Relaxed structures: CdGeAs2

Shear strain was applied to CdGeAs2 between [001] and [110]. The strain is the decrease of the right angle between them, in hundredths of a radian. Only the atoms relaxed in the strained cells.

CdGeAs2 (I-42d), relaxed in SOGGA (VASP):
{"group": "I-42d", "cell": {"a": 5.93, "c": 11.261}, "sites": [["As", "8d", 0.2243, 0.75, 0.625], ["Cd", "4a", 0, 0, 0], ["Ge", "4b", 0, 0, 0.5]]}

CdGeAs2 (I-42d), +1.2% shear strain between [001] and [110], relaxed in r2SCAN (our DFT code):
{"group": "Cc", "cell": {"a": 8.459, "b": 8.459, "c": 7.016, "beta": 126.38}, "sites": [["As", "4a", 0.0154, 0.1395, 0.7506], ["As", "4a", 0.486, 0.1108, 0.7494], ["Cd", "4a", 0.3738, 0.3755, 0.4999], ["Ge", "4a", 0.3748, 0.1252, 0.0001]]}

CdGeAs2 (I-42d), +1.2% shear strain between [001] and [110], relaxed in PBEsol (our DFT code):
{"group": "Cc", "cell": {"a": 8.405, "b": 8.405, "c": 7.005, "beta": 126.17}, "sites": [["As", "4a", 0.0137, 0.1378, 0.7507], ["As", "4a", 0.4877, 0.1125, 0.7493], ["Cd", "4a", 0.3737, 0.3755, 0.5], ["Ge", "4a", 0.3748, 0.1253, 0.0001]]}

CdGeAs2 (I-42d), +1.2% shear strain between [001] and [110], relaxed in HSE06 (VASP):
{"group": "Cc", "cell": {"a": 8.46, "b": 8.46, "c": 7.024, "beta": 126.34}, "sites": [["As", "4a", 0.0158, 0.1399, 0.7506], ["As", "4a", 0.4855, 0.1103, 0.7493], ["Cd", "4a", 0.3738, 0.3755, 0.5], ["Ge", "4a", 0.3748, 0.1252, 0]]}

CdGeAs2 (I-42d), +2.4% shear strain between [001] and [110], relaxed in r2SCAN (our DFT code):
{"group": "Cc", "cell": {"a": 8.459, "b": 8.459, "c": 6.976, "beta": 125.94}, "sites": [["As", "4a", 0.0164, 0.1394, 0.7512], ["As", "4a", 0.4863, 0.1109, 0.7487], ["Cd", "4a", 0.3726, 0.3758, 0.4998], ["Ge", "4a", 0.3747, 0.1256, 0.0003]]}

CdGeAs2 (I-42d), +2.4% shear strain between [001] and [110], relaxed in PBEsol (our DFT code):
{"group": "Cc", "cell": {"a": 8.405, "b": 8.405, "c": 6.965, "beta": 125.73}, "sites": [["As", "4a", 0.0148, 0.1378, 0.7513], ["As", "4a", 0.4881, 0.1127, 0.7486], ["Cd", "4a", 0.3724, 0.376, 0.4998], ["Ge", "4a", 0.3747, 0.1255, 0.0002]]}

CdGeAs2 (I-42d), +2.4% shear strain between [001] and [110], relaxed in HSE06 (VASP):
{"group": "Cc", "cell": {"a": 8.46, "b": 8.46, "c": 6.983, "beta": 125.89}, "sites": [["As", "4a", 0.0168, 0.14, 0.7512], ["As", "4a", 0.4859, 0.1104, 0.7487], ["Cd", "4a", 0.3727, 0.3759, 0.5001], ["Ge", "4a", 0.3746, 0.1255, 0]]}

CdGeAs2 (I-42d), +3.6% shear strain between [001] and [110], relaxed in r2SCAN (our DFT code):
{"group": "Cc", "cell": {"a": 8.46, "b": 8.459, "c": 6.935, "beta": 125.49}, "sites": [["As", "4a", 0.0176, 0.1397, 0.752], ["As", "4a", 0.4865, 0.1114, 0.7478], ["Cd", "4a", 0.3711, 0.3768, 0.4995], ["Ge", "4a", 0.3748, 0.1256, 0.0006]]}

CdGeAs2 (I-42d), +3.6% shear strain between [001] and [110], relaxed in PBEsol (our DFT code):
{"group": "Cc", "cell": {"a": 8.406, "b": 8.405, "c": 6.924, "beta": 125.28}, "sites": [["As", "4a", 0.0159, 0.1379, 0.752], ["As", "4a", 0.4883, 0.113, 0.7478], ["Cd", "4a", 0.3711, 0.3766, 0.4996], ["Ge", "4a", 0.3747, 0.1257, 0.0006]]}

CdGeAs2 (I-42d), +3.6% shear strain between [001] and [110], relaxed in SOGGA (VASP):
{"group": "Cc", "cell": {"a": 8.387, "b": 8.386, "c": 6.899, "beta": 125.34}, "sites": [["As", "4a", 0.0164, 0.1384, 0.7523], ["As", "4a", 0.488, 0.113, 0.7475], ["Cd", "4a", 0.3709, 0.3771, 0.4996], ["Ge", "4a", 0.3747, 0.1257, 0.0006]]}

CdGeAs2 (I-42d), +3.6% shear strain between [001] and [110], relaxed in HSE06 (VASP):
{"group": "Cc", "cell": {"a": 8.461, "b": 8.46, "c": 6.943, "beta": 125.45}, "sites": [["As", "4a", 0.0176, 0.1403, 0.7518], ["As", "4a", 0.4862, 0.1104, 0.748], ["Cd", "4a", 0.3718, 0.3763, 0.5005], ["Ge", "4a", 0.3744, 0.1257, 0.9997]]}

CdGeAs2 (I-42d), +3.6% shear strain between [001] and [110], relaxed in LDA (CP2K):
{"group": "Cc", "cell": {"a": 8.329, "b": 8.328, "c": 6.868, "beta": 125.24}, "sites": [["As", "4a", 0.0161, 0.1381, 0.7517], ["As", "4a", 0.4881, 0.1126, 0.7481], ["Cd", "4a", 0.3711, 0.3764, 0.4996], ["Ge", "4a", 0.3747, 0.1257, 0.0006]]}
